Relaxed structures: Bi2STeI2

One point defect at a time was put into a sheet of Bi2STeI2: Bi vacancy (next to 3 I, 2 S and 1 Te); S-on-Te antisite. The perfect cell has 36 atoms. Its lattice was held, and the atoms relaxed.

A sheet of Bi2STeI2, relaxed in HSE06:
36
Lattice="-7.5627 12.8442 0 -7.5627 -12.8442 0 0 0 16.8879" pbc="T T F"
Te -5.197 -8.563 6.621
I -8.929 -6.422 6.577
Te -5.197 -4.281 6.621
I -8.929 -2.141 6.577
I -1.366 -2.141 6.577
Te -12.759 0 6.621
Te -5.197 0 6.621
I -8.929 2.141 6.577
I -1.366 2.141 6.577
Te -5.197 4.281 6.621
I -8.929 6.422 6.577
Te -5.197 8.563 6.621
Bi -7.482 -8.563 8.54
Bi -4.119 -6.422 8.462
Bi -7.482 -4.281 8.54
Bi -11.682 -2.141 8.462
Bi -4.119 -2.141 8.462
Bi -15.044 0 8.54
Bi -7.482 0 8.54
Bi -11.682 2.141 8.462
Bi -4.119 2.141 8.462
Bi -7.482 4.281 8.54
Bi -4.119 6.422 8.462
Bi -7.482 8.563 8.54
S -6.383 -10.704 9.856
S -6.383 -6.422 9.856
S -6.383 -2.141 9.856
S -6.383 2.141 9.856
S -6.383 6.422 9.856
S -6.383 10.704 9.856
I -10.247 -4.281 10.457
I -2.684 -4.281 10.457
I -10.247 0 10.457
I -2.684 0 10.457
I -10.247 4.281 10.457
I -2.684 4.281 10.457

A sheet of Bi2STeI2, relaxed in PBEsol:
36
Lattice="-7.442 12.6797 0 -7.442 -12.6797 0 0 0 16.8879" pbc="T T F"
Te -5.11 -8.453 6.59
I -8.804 -6.34 6.574
Te -5.11 -4.227 6.59
I -8.804 -2.113 6.574
I -1.362 -2.113 6.574
Te -12.552 0 6.59
Te -5.11 0 6.59
I -8.804 2.113 6.574
I -1.362 2.113 6.574
Te -5.11 4.227 6.59
I -8.804 6.34 6.574
Te -5.11 8.453 6.59
Bi -4.036 -6.34 8.443
Bi -11.478 -2.113 8.443
Bi -4.036 -2.113 8.443
Bi -11.478 2.113 8.443
Bi -4.036 2.113 8.443
Bi -4.036 6.34 8.443
Bi -7.382 -8.453 8.556
Bi -7.382 -4.227 8.556
Bi -14.824 0 8.556
Bi -7.382 0 8.556
Bi -7.382 4.227 8.556
Bi -7.382 8.453 8.556
S -6.291 -10.566 9.898
S -6.291 -6.34 9.898
S -6.291 -2.113 9.898
S -6.291 2.113 9.898
S -6.291 6.34 9.898
S -6.291 10.566 9.898
I -10.057 -4.227 10.451
I -2.615 -4.227 10.451
I -10.057 0 10.451
I -2.615 0 10.451
I -10.057 4.227 10.451
I -2.615 4.227 10.451

A neutral Bi vacancy (next to 3 I, 2 S and 1 Te) in a sheet of Bi2STeI2, 36-atom cell, spin-polarized, relaxed in HSE06:
35
Lattice="-7.5627 12.8442 0 -7.5627 -12.8442 0 0 0 16.8879" pbc="T T F"
I -8.878 -6.45 6.371
I -8.878 6.45 6.371
Te -5.089 -4.233 6.457
I -8.967 -2.061 6.499
I -8.967 2.061 6.499
Te -5.089 4.233 6.457
Te -5.123 -8.682 6.574
Te -5.073 0 6.56
Te -5.123 8.682 6.574
I -1.244 -2.098 6.676
I -1.244 2.098 6.676
Bi -4.103 -6.375 8.262
Bi -7.375 -4.216 8.321
Bi -7.375 4.216 8.321
Bi -4.103 6.375 8.262
Bi -7.505 -8.506 8.368
Bi -3.984 -2.093 8.425
Bi -7.422 0 8.437
Bi -3.984 2.093 8.425
Bi -7.505 8.506 8.368
Bi -11.69 -2.186 8.629
Bi -11.69 2.186 8.629
Te -14.278 0 9.148
S -6.319 -6.31 9.675
S -6.344 -2.181 9.725
S -6.344 2.181 9.725
S -6.319 6.31 9.675
S -6.3 -10.414 10
S -6.3 10.414 10
I -10.252 -4.157 10.31
I -10.252 4.157 10.31
I -2.614 -4.375 10.358
I -2.614 4.375 10.358
I -10.048 0 10.517
I -3.103 0 10.558

A neutral Bi vacancy (next to 3 I, 2 S and 1 Te) in a sheet of Bi2STeI2, 36-atom cell, spin-polarized, relaxed in PBEsol:
35
Lattice="-7.442 12.6797 0 -7.442 -12.6797 0 0 0 16.8879" pbc="T T F"
I -8.768 -6.31 6.375
Te -5 -4.175 6.444
Te -5 4.175 6.444
I -8.768 6.31 6.375
Te -12.486 -4.083 6.54
I -8.87 -2.032 6.542
Te -4.996 0 6.55
I -8.87 2.032 6.542
Te -12.486 4.083 6.54
I -1.205 -2.011 6.69
I -1.205 2.011 6.69
Bi -4.006 -6.327 8.247
Bi -4.006 6.327 8.247
Bi -7.393 -8.376 8.39
Bi -7.278 -4.161 8.355
Bi -3.89 -2.078 8.413
Bi -3.89 2.078 8.413
Bi -7.278 4.161 8.355
Bi -7.393 8.376 8.39
Bi -7.301 0 8.492
Bi -11.514 -2.088 8.58
Bi -11.514 2.088 8.58
Te -14.126 0 9.027
S -6.226 -6.252 9.722
S -6.226 6.252 9.722
S -6.231 -2.147 9.795
S -6.231 2.147 9.795
S -6.255 -10.299 9.995
S -6.255 10.299 9.995
I -2.561 -4.341 10.35
I -10.062 -4.11 10.272
I -10.062 4.11 10.272
I -2.561 4.341 10.35
I -9.898 0 10.524
I -2.876 0 10.504

A neutral Bi vacancy (next to 3 I, 2 S and 1 Te) in a sheet of Bi2STeI2, 36-atom cell, spin-polarized, relaxed in r2SCAN:
35
Lattice="-7.5658 12.8695 0 -7.5658 -12.8695 0 0 0 16.8879" pbc="T T F"
I -8.896 -6.447 6.352
Te -5.092 -4.244 6.44
Te -5.092 4.244 6.44
I -8.896 6.447 6.352
I -8.987 -2.067 6.495
Te -5.078 0 6.545
I -8.987 2.067 6.495
Te -5.119 -8.709 6.558
Te -5.119 8.709 6.558
I -1.249 -2.087 6.662
I -1.249 2.087 6.662
Bi -4.099 -6.395 8.254
Bi -7.387 -4.223 8.327
Bi -7.387 4.223 8.327
Bi -4.099 6.395 8.254
Bi -7.512 -8.517 8.37
Bi -3.978 -2.1 8.413
Bi -3.978 2.1 8.413
Bi -7.512 8.517 8.37
Bi -7.426 0 8.453
Bi -11.694 -2.182 8.629
Bi -11.694 2.182 8.629
Te -14.29 0 9.144
S -6.329 -6.333 9.69
S -6.348 -2.185 9.747
S -6.348 2.185 9.747
S -6.329 6.333 9.69
S -6.316 -10.424 10.013
S -6.316 10.424 10.013
I -10.24 -4.178 10.322
I -10.24 4.178 10.322
I -2.604 -4.386 10.369
I -2.604 4.386 10.369
I -10.049 0 10.544
I -3.048 0 10.546

A neutral S-on-Te antisite in a sheet of Bi2STeI2, 36-atom cell, relaxed in HSE06:
36
Lattice="-7.5627 12.8442 0 -7.5627 -12.8442 0 0 0 16.8879" pbc="T T F"
I -8.922 -6.428 6.549
I -8.922 6.428 6.549
Te -5.204 -8.624 6.616
Te -5.196 -4.286 6.588
I -8.945 -2.113 6.577
I -1.316 -2.115 6.571
Te -5.193 0 6.599
I -8.945 2.113 6.577
I -1.316 2.115 6.571
Te -5.196 4.286 6.588
Te -5.204 8.624 6.616
S -12.792 0 7.102
Bi -4.123 -6.447 8.419
Bi -4.103 -2.147 8.429
Bi -4.103 2.147 8.429
Bi -4.123 6.447 8.419
Bi -7.485 -8.562 8.524
Bi -7.471 -4.275 8.504
Bi -11.718 -2.079 8.501
Bi -7.471 0 8.516
Bi -11.718 2.079 8.501
Bi -7.471 4.275 8.504
Bi -7.485 8.562 8.524
Bi -14.99 0 8.578
S -6.378 -6.414 9.823
S -6.36 -2.152 9.825
S -6.36 2.152 9.825
S -6.378 6.414 9.823
S -6.395 -10.672 9.907
S -6.395 10.672 9.907
I -2.71 -4.31 10.426
I -10.293 -4.241 10.419
I -2.673 0 10.429
I -10.293 4.241 10.419
I -2.71 4.31 10.426
I -10.217 0 10.504

A neutral S-on-Te antisite in a sheet of Bi2STeI2, 36-atom cell, relaxed in PBEsol:
36
Lattice="-7.442 12.6797 0 -7.442 -12.6797 0 0 0 16.8879" pbc="T T F"
Te -5.118 -8.515 6.589
I -8.8 -6.342 6.551
Te -5.11 -4.232 6.561
I -8.832 -2.09 6.576
I -1.323 -2.096 6.561
Te -5.107 0 6.566
I -8.832 2.09 6.576
I -1.323 2.096 6.561
Te -5.11 4.232 6.561
I -8.8 6.342 6.551
Te -5.118 8.515 6.589
S -12.559 0 7.052
Bi -4.042 -6.365 8.406
Bi -4.021 -2.119 8.409
Bi -4.021 2.119 8.409
Bi -4.042 6.365 8.406
Bi -7.388 -8.455 8.544
Bi -7.378 -4.22 8.525
Bi -11.508 -2.052 8.479
Bi -7.372 0 8.536
Bi -11.508 2.052 8.479
Bi -7.378 4.22 8.525
Bi -7.388 8.455 8.544
Bi -14.775 0 8.575
S -6.31 -10.542 9.94
S -6.289 -6.332 9.869
S -6.269 -2.12 9.87
S -6.269 2.12 9.87
S -6.289 6.332 9.869
S -6.31 10.542 9.94
I -2.643 -4.252 10.422
I -10.086 -4.194 10.417
I -2.582 0 10.416
I -10.086 4.194 10.417
I -2.643 4.252 10.422
I -10.012 0 10.495

A neutral S-on-Te antisite in a sheet of Bi2STeI2, 36-atom cell, relaxed in r2SCAN:
36
Lattice="-7.5658 12.8695 0 -7.5658 -12.8695 0 0 0 16.8879" pbc="T T F"
I -8.939 -6.439 6.531
I -1.328 -2.119 6.549
I -1.328 2.119 6.549
I -8.939 6.439 6.531
Te -5.197 -8.647 6.604
Te -5.191 -4.296 6.571
I -8.973 -2.116 6.563
Te -5.19 0 6.581
I -8.973 2.116 6.563
Te -5.191 4.296 6.571
Te -5.197 8.647 6.604
S -12.777 0 7.09
Bi -4.122 -6.461 8.416
Bi -4.102 -2.152 8.422
Bi -4.102 2.152 8.422
Bi -4.122 6.461 8.416
Bi -7.497 -8.583 8.526
Bi -7.485 -4.285 8.506
Bi -11.717 -2.081 8.503
Bi -7.483 0 8.52
Bi -11.717 2.081 8.503
Bi -7.485 4.285 8.506
Bi -7.497 8.583 8.526
Bi -15.006 0 8.577
S -6.391 -6.427 9.839
S -6.37 -2.156 9.841
S -6.37 2.156 9.841
S -6.391 6.427 9.839
S -6.412 -10.695 9.924
S -6.412 10.695 9.924
I -10.27 -4.256 10.437
I -2.695 -4.317 10.441
I -2.645 0 10.44
I -10.27 4.256 10.437
I -2.695 4.317 10.441
I -10.196 0 10.525
